Relaxed structures: TaWMoN3

One point defect at a time was put into TaWMoN3: N vacancy (next to 3 Ta and 3 W); Ta vacancy. The perfect cell has 24 atoms. Its lattice was held, and the atoms relaxed.

A neutral N vacancy (next to 3 Ta and 3 W) in TaWMoN3 (P3m1), 24-atom cell, relaxed in PBE (Quantum ESPRESSO):
{"group": "P3m1", "cell": {"a": 5.809, "c": 8.627}, "sites": [["Mo", "1c", "2/3", "1/3", 0.8351], ["Mo", "3d", 0.1686, 0.3373, 0.8343], ["N", "1a", 0, 0, 0.0123], ["N", "1a", 0, 0, 0.6711], ["N", "3d", 0.0004, 0.5002, 0.6688], ["N", "3d", 0.0013, 0.5007, 0.3274], ["N", "3d", 0.5022, 0.0044, 0.9996], ["Ta", "1c", "2/3", "1/3", 0.5004], ["Ta", "3d", 0.1659, 0.3318, 0.4997], ["W", "1c", "2/3", "1/3", 0.1649], ["W", "3d", 0.1656, 0.3313, 0.1655]]}

A neutral Ta vacancy in TaWMoN3 (P3m1), 24-atom cell, relaxed in PBE (Quantum ESPRESSO):
{"group": "P3m1", "cell": {"a": 5.809, "c": 8.627}, "sites": [["Mo", "1a", 0, 0, 0.8254], ["Mo", "3d", 0.5048, 0.0097, 0.8328], ["N", "1b", "1/3", "2/3", 0.0056], ["N", "1b", "1/3", "2/3", 0.3313], ["N", "1b", "1/3", "2/3", 0.6629], ["N", "3d", 0.3303, 0.1651, 0.0048], ["N", "3d", 0.3368, 0.1684, 0.6769], ["N", "3d", 0.3383, 0.1691, 0.3197], ["Ta", "3d", 0.5024, 0.0049, 0.5016], ["W", "1a", 0, 0, 0.1727], ["W", "3d", 0.5028, 0.0055, 0.1645]]}
